Relaxed structures: GeAs2Te4

In GeAs2Te4, one Te atom in 16 (3-fold site) was replaced by Mn or In. All runs used one cell of 28 atoms, in which the atoms and the lattice relaxed.

Mn substituting for Te (3-fold site) in GeAs2Te4 (R-3m), 1 in 16, spin-polarized, relaxed in r2SCAN+rVV10 (VASP):
{"group": "R3m", "cell": {"a": 8.162, "c": 38.944}, "sites": [["As", "3a", 0, 0, 0.4274], ["As", "3a", 0, 0, 0.5832], ["As", "9b", 0.1728, 0.3457, 0.9037], ["As", "9b", 0.1839, 0.3678, 0.7686], ["Ge", "3a", 0, 0, 0.0051], ["Ge", "9b", 0.1705, 0.3409, 0.3349], ["Mn", "3a", 0, 0, 0.1473], ["Te", "3a", 0, 0, 0.2826], ["Te", "3a", 0, 0, 0.7076], ["Te", "3a", 0, 0, 0.8633], ["Te", "9b", 0.0158, 0.5079, 0.8612], ["Te", "9b", 0.1669, 0.3338, 0.6181], ["Te", "9b", 0.167, 0.3339, 0.0423], ["Te", "9b", 0.1691, 0.3382, 0.4658]]}

Mn substituting for Te (3-fold site) in GeAs2Te4 (R-3m), 1 in 16, spin-polarized, relaxed in rev-vdW-DF2 (VASP):
{"group": "R3m", "cell": {"a": 8.215, "c": 38.714}, "sites": [["As", "3a", 0, 0, 0.4288], ["As", "3a", 0, 0, 0.5818], ["As", "9b", 0.1717, 0.3433, 0.903], ["As", "9b", 0.1959, 0.3917, 0.7711], ["Ge", "3a", 0, 0, 0.0047], ["Ge", "9b", 0.1698, 0.3397, 0.3358], ["Mn", "3a", 0, 0, 0.1485], ["Te", "3a", 0, 0, 0.2818], ["Te", "3a", 0, 0, 0.7095], ["Te", "3a", 0, 0, 0.8619], ["Te", "9b", 0.0008, 0.5004, 0.7097], ["Te", "9b", 0.0229, 0.5114, 0.8583], ["Te", "9b", 0.1676, 0.3353, 0.6167], ["Te", "9b", 0.1681, 0.3362, 0.4664]]}

In substituting for Te (3-fold site) in GeAs2Te4 (R-3m), 1 in 16, relaxed in r2SCAN+rVV10 (VASP):
{"group": "R3m", "cell": {"a": 8.185, "c": 39.588}, "sites": [["As", "3a", 0, 0, 0.433], ["As", "3a", 0, 0, 0.5843], ["As", "9b", 0.167, 0.334, 0.757], ["As", "9b", 0.1681, 0.3362, 0.899], ["Ge", "3a", 0, 0, 0.0099], ["Ge", "9b", 0.1675, 0.335, 0.3304], ["In", "3a", 0, 0, 0.8633], ["Te", "3a", 0, 0, 0.131], ["Te", "3a", 0, 0, 0.2929], ["Te", "3a", 0, 0, 0.7129], ["Te", "9b", 0.0012, 0.5006, 0.2903], ["Te", "9b", 0.1676, 0.3351, 0.2008], ["Te", "9b", 0.1677, 0.3354, 0.0466], ["Te", "9b", 0.1721, 0.3442, 0.4668]]}

In substituting for Te (3-fold site) in GeAs2Te4 (R-3m), 1 in 16, relaxed in rev-vdW-DF2 (VASP):
{"group": "R3m", "cell": {"a": 8.24, "c": 39.266}, "sites": [["As", "3a", 0, 0, 0.4308], ["As", "3a", 0, 0, 0.5801], ["As", "9b", 0.1672, 0.3344, 0.7579], ["As", "9b", 0.1687, 0.3374, 0.9013], ["Ge", "3a", 0, 0, 0.0069], ["Ge", "9b", 0.1682, 0.3364, 0.3304], ["In", "3a", 0, 0, 0.8642], ["Te", "3a", 0, 0, 0.1327], ["Te", "3a", 0, 0, 0.2913], ["Te", "3a", 0, 0, 0.7132], ["Te", "9b", 0.1671, 0.3342, 0.6225], ["Te", "9b", 0.1671, 0.3343, 0.2003], ["Te", "9b", 0.168, 0.336, 0.0467], ["Te", "9b", 0.1719, 0.3437, 0.4678]]}
